Relaxed structures: RhPt4

In RhPt4, one Pt atom in 28 (next to 12 Pt) was replaced by Pd or Ir. All runs used one cell of 35 atoms, in which the atoms and the lattice relaxed.

RhPt4 (R-3m), relaxed in PBEsol:
{"group": "R-3m", "cell": {"a": 2.752, "c": 33.709}, "sites": [["Pt", "6c", 0, 0, 0.2007], ["Pt", "6c", 0, 0, 0.3981], ["Rh", "3a", 0, 0, 0]]}

RhPt4 (R-3m), relaxed in r2SCAN+D3(BJ)-ATM:
{"group": "R-3m", "cell": {"a": 2.763, "c": 33.835}, "sites": [["Pt", "6c", 0, 0, 0.2007], ["Pt", "6c", 0, 0, 0.398], ["Rh", "3a", 0, 0, 0]]}

Pd substituting for Pt (next to 12 Pt) in RhPt4 (R-3m), 1 in 28, relaxed in r2SCAN:
{"group": "R3", "cell": {"a": 7.322, "c": 33.87}, "sites": [["Pd", "3a", 0, 0, 0.7993], ["Pt", "3a", 0, 0, 0.2004], ["Pt", "3a", 0, 0, 0.3983], ["Pt", "3a", 0, 0, 0.6019], ["Pt", "9b", 0.0464, 0.2389, 0.4661], ["Pt", "9b", 0.0473, 0.2381, 0.0648], ["Pt", "9b", 0.0478, 0.2382, 0.8673], ["Pt", "9b", 0.0485, 0.2381, 0.2687], ["Pt", "9b", 0.1409, 0.7131, 0.7992], ["Pt", "9b", 0.1424, 0.7139, 0.2006], ["Pt", "9b", 0.1429, 0.7145, 0.3981], ["Pt", "9b", 0.1435, 0.7147, 0.6019], ["Rh", "3a", 0, 0, 0.0001], ["Rh", "9b", 0.0477, 0.2378, 0.6668], ["Rh", "9b", 0.1441, 0.7155, 0.9999]]}

Pd substituting for Pt (next to 12 Pt) in RhPt4 (R-3m), 1 in 28, relaxed in PBEsol:
{"group": "R3", "cell": {"a": 7.279, "c": 33.685}, "sites": [["Pd", "3a", 0, 0, 0.2007], ["Pt", "3a", 0, 0, 0.3982], ["Pt", "3a", 0, 0, 0.6017], ["Pt", "3a", 0, 0, 0.7996], ["Pt", "9b", 0.0468, 0.808, 0.8674], ["Pt", "9b", 0.0473, 0.8091, 0.4661], ["Pt", "9b", 0.0478, 0.8096, 0.2685], ["Pt", "9b", 0.0479, 0.81, 0.0649], ["Pt", "9b", 0.1413, 0.4279, 0.2006], ["Pt", "9b", 0.1426, 0.4285, 0.6018], ["Pt", "9b", 0.143, 0.4286, 0.7994], ["Pt", "9b", 0.1435, 0.4285, 0.3981], ["Rh", "3a", 0, 0, 0.9999], ["Rh", "9b", 0.0484, 0.8103, 0.6667], ["Rh", "9b", 0.1432, 0.4288, 0.9999]]}

Pd substituting for Pt (next to 12 Pt) in RhPt4 (R-3m), 1 in 28, relaxed in r2SCAN+D3(BJ)-ATM:
{"group": "R3", "cell": {"a": 7.308, "c": 33.811}, "sites": [["Pd", "3a", 0, 0, 0.2007], ["Pt", "3a", 0, 0, 0.3981], ["Pt", "3a", 0, 0, 0.6017], ["Pt", "3a", 0, 0, 0.7996], ["Pt", "9b", 0.0465, 0.8076, 0.8674], ["Pt", "9b", 0.0473, 0.8091, 0.4661], ["Pt", "9b", 0.0478, 0.8096, 0.2685], ["Pt", "9b", 0.048, 0.8101, 0.0648], ["Pt", "9b", 0.1409, 0.4278, 0.2006], ["Pt", "9b", 0.1425, 0.4286, 0.6018], ["Pt", "9b", 0.143, 0.4285, 0.7994], ["Pt", "9b", 0.1436, 0.4285, 0.398], ["Rh", "3a", 0, 0, 0.9999], ["Rh", "9b", 0.0487, 0.8106, 0.6668], ["Rh", "9b", 0.1433, 0.4289, 0.9999]]}

Ir substituting for Pt (next to 12 Pt) in RhPt4 (R-3m), 1 in 28, relaxed in r2SCAN:
{"group": "R3", "cell": {"a": 7.319, "c": 33.853}, "sites": [["Ir", "3a", 0, 0, 0.2007], ["Pt", "3a", 0, 0, 0.3978], ["Pt", "3a", 0, 0, 0.602], ["Pt", "3a", 0, 0, 0.7994], ["Pt", "9b", 0.0473, 0.8088, 0.0648], ["Pt", "9b", 0.0474, 0.811, 0.268], ["Pt", "9b", 0.0486, 0.8106, 0.466], ["Pt", "9b", 0.05, 0.8102, 0.8674], ["Pt", "9b", 0.1417, 0.4286, 0.3982], ["Pt", "9b", 0.1437, 0.4269, 0.2007], ["Pt", "9b", 0.144, 0.4285, 0.602], ["Pt", "9b", 0.1441, 0.43, 0.7999], ["Rh", "3a", 0, 0, 0.0002], ["Rh", "9b", 0.0463, 0.8081, 0.6664], ["Rh", "9b", 0.1423, 0.4281, 0.9999]]}

Ir substituting for Pt (next to 12 Pt) in RhPt4 (R-3m), 1 in 28, relaxed in PBEsol:
{"group": "R3", "cell": {"a": 7.278, "c": 33.67}, "sites": [["Ir", "3a", 0, 0, 0.2006], ["Pt", "3a", 0, 0, 0.398], ["Pt", "3a", 0, 0, 0.6019], ["Pt", "3a", 0, 0, 0.7994], ["Pt", "9b", 0.0474, 0.8109, 0.268], ["Pt", "9b", 0.0474, 0.809, 0.0649], ["Pt", "9b", 0.0486, 0.8105, 0.466], ["Pt", "9b", 0.0497, 0.81, 0.8674], ["Pt", "9b", 0.1419, 0.4286, 0.3983], ["Pt", "9b", 0.1434, 0.427, 0.2007], ["Pt", "9b", 0.1439, 0.4285, 0.6019], ["Pt", "9b", 0.144, 0.4299, 0.7999], ["Rh", "3a", 0, 0, 0.0001], ["Rh", "9b", 0.0466, 0.8085, 0.6665], ["Rh", "9b", 0.1424, 0.4282, 0.9999]]}

Ir substituting for Pt (next to 12 Pt) in RhPt4 (R-3m), 1 in 28, relaxed in r2SCAN+D3(BJ)-ATM:
{"group": "R3", "cell": {"a": 7.306, "c": 33.795}, "sites": [["Ir", "3a", 0, 0, 0.2006], ["Pt", "3a", 0, 0, 0.3979], ["Pt", "3a", 0, 0, 0.602], ["Pt", "3a", 0, 0, 0.7994], ["Pt", "9b", 0.0473, 0.8089, 0.0648], ["Pt", "9b", 0.0474, 0.811, 0.268], ["Pt", "9b", 0.0486, 0.8106, 0.466], ["Pt", "9b", 0.0499, 0.8102, 0.8674], ["Pt", "9b", 0.1418, 0.4286, 0.3982], ["Pt", "9b", 0.1436, 0.4269, 0.2007], ["Pt", "9b", 0.1439, 0.4285, 0.602], ["Pt", "9b", 0.1441, 0.43, 0.7999], ["Rh", "3a", 0, 0, 0.0002], ["Rh", "9b", 0.0463, 0.8082, 0.6664], ["Rh", "9b", 0.1423, 0.4281, 0.9999]]}
